Relaxed structures: AlCoNiCu

In AlCoNiCu, a fraction x of the Cu atoms was replaced by Ag. Every composition used one cell of 16 atoms with 4 of these sites, and the atoms and the lattice relaxed.

AlCoNiCu (Pmmm), spin-polarized, relaxed in HSE03 (doubtful):
{"group": "Pmmm", "cell": {"a": 3.187, "b": 3.794, "c": 3.973}, "sites": [["Al", "1a", 0, 0, 0], ["Co", "1d", 0.5, 0, 0.5], ["Cu", "1g", 0, 0.5, 0.5], ["Ni", "1f", 0.5, 0.5, 0]]}

Al4Co4Ni4Cu3Ag (Immm), spin-polarized, relaxed in HSE03 (doubtful):
{"group": "Immm", "cell": {"a": 6.408, "b": 7.703, "c": 8.047}, "sites": [["Ag", "2c", 0, 0, 0.5], ["Al", "8l", 0, 0.2492, 0.2493], ["Co", "8n", 0.2434, 0.2435, 0], ["Cu", "2a", 0, 0, 0], ["Cu", "2b", 0, 0.5, 0.5], ["Cu", "2d", 0, 0.5, 0], ["Ni", "8m", 0.2411, 0.5, 0.2547]]}

Al4Co4Ni4Cu3Ag (Immm), spin-polarized, relaxed in HSE06 (doubtful):
{"group": "Immm", "cell": {"a": 6.413, "b": 7.689, "c": 8.043}, "sites": [["Ag", "2c", 0, 0, 0.5], ["Al", "8l", 0, 0.2493, 0.2493], ["Co", "8n", 0.2434, 0.2435, 0], ["Cu", "2a", 0, 0, 0], ["Cu", "2b", 0, 0.5, 0.5], ["Cu", "2d", 0, 0.5, 0], ["Ni", "8m", 0.2413, 0.5, 0.2546]]}

Al2Co2Ni2CuAg (Cmmm), spin-polarized, relaxed in PBEsol:
{"group": "Cmmm", "cell": {"a": 6.561, "b": 7.605, "c": 3.801}, "sites": [["Ag", "2d", 0, 0, 0.5], ["Al", "4i", 0, 0.2505, 0], ["Co", "4g", 0.2332, 0.5, 0], ["Cu", "2c", 0, 0.5, 0.5], ["Ni", "4f", 0.25, 0.25, 0.5]]}

Al2Co2Ni2CuAg (Cmmm), spin-polarized, relaxed in HSE03 (doubtful):
{"group": "Cmmm", "cell": {"a": 6.626, "b": 8.088, "c": 3.826}, "sites": [["Ag", "2d", 0, 0, 0.5], ["Al", "4i", 0, 0.2518, 0], ["Co", "4g", 0.2359, 0.5, 0], ["Cu", "2c", 0, 0.5, 0.5], ["Ni", "4f", 0.25, 0.25, 0.5]]}

Al2Co2Ni2CuAg (Cmmm), spin-polarized, relaxed in HSE06 (doubtful):
{"group": "Cmmm", "cell": {"a": 6.643, "b": 8.08, "c": 3.814}, "sites": [["Ag", "2d", 0, 0, 0.5], ["Al", "4i", 0, 0.252, 0], ["Co", "4g", 0.236, 0.5, 0], ["Cu", "2c", 0, 0.5, 0.5], ["Ni", "4f", 0.25, 0.25, 0.5]]}

Al4Co4Ni4CuAg3 (Immm), spin-polarized, relaxed in HSE03 (doubtful):
{"group": "Immm", "cell": {"a": 6.527, "b": 7.887, "c": 8.205}, "sites": [["Ag", "2b", 0, 0.5, 0.5], ["Ag", "2c", 0, 0, 0.5], ["Ag", "2d", 0, 0.5, 0], ["Al", "8l", 0, 0.2498, 0.2499], ["Co", "8n", 0.2423, 0.2436, 0], ["Cu", "2a", 0, 0, 0], ["Ni", "8m", 0.2413, 0, 0.2444]]}

Al4Co4Ni4CuAg3 (Immm), spin-polarized, relaxed in HSE06 (doubtful):
{"group": "Immm", "cell": {"a": 6.528, "b": 7.876, "c": 8.202}, "sites": [["Ag", "2b", 0, 0.5, 0.5], ["Ag", "2c", 0, 0, 0.5], ["Ag", "2d", 0, 0.5, 0], ["Al", "8l", 0, 0.2498, 0.2499], ["Co", "8n", 0.2423, 0.2436, 0], ["Cu", "2a", 0, 0, 0], ["Ni", "8m", 0.2414, 0, 0.2445]]}

AlCoNiAg (Pmmm), spin-polarized, relaxed in PBEsol:
{"group": "Pmmm", "cell": {"a": 3.416, "b": 3.804, "c": 3.862}, "sites": [["Ag", "1g", 0, 0.5, 0.5], ["Al", "1a", 0, 0, 0], ["Co", "1f", 0.5, 0.5, 0], ["Ni", "1d", 0.5, 0, 0.5]]}

AlCoNiAg (Pmmm), spin-polarized, relaxed in HSE03 (doubtful):
{"group": "Pmmm", "cell": {"a": 3.306, "b": 3.976, "c": 4.133}, "sites": [["Ag", "1g", 0, 0.5, 0.5], ["Al", "1a", 0, 0, 0], ["Co", "1d", 0.5, 0, 0.5], ["Ni", "1f", 0.5, 0.5, 0]]}

AlCoNiAg (Pmmm), spin-polarized, relaxed in HSE06 (doubtful):
{"group": "Pmmm", "cell": {"a": 3.306, "b": 3.971, "c": 4.13}, "sites": [["Ag", "1g", 0, 0.5, 0.5], ["Al", "1a", 0, 0, 0], ["Co", "1d", 0.5, 0, 0.5], ["Ni", "1f", 0.5, 0.5, 0]]}
